Relaxed structures: NbC

In NbC, a fraction x of the C atoms was replaced by N. Every composition used one cell of 8 atoms with 4 of these sites, and the atoms and the lattice relaxed.

Nb4CN3 (Pm-3m), unstable to distortion according to a learned potential, relaxed in PBEsol:
{"group": "Pm-3m", "cell": {"a": 4.398}, "sites": [["C", "1a", 0, 0, 0], ["N", "3c", 0, 0.5, 0.5], ["Nb", "1b", 0.5, 0.5, 0.5], ["Nb", "3d", 0, 0, 0.5]]}
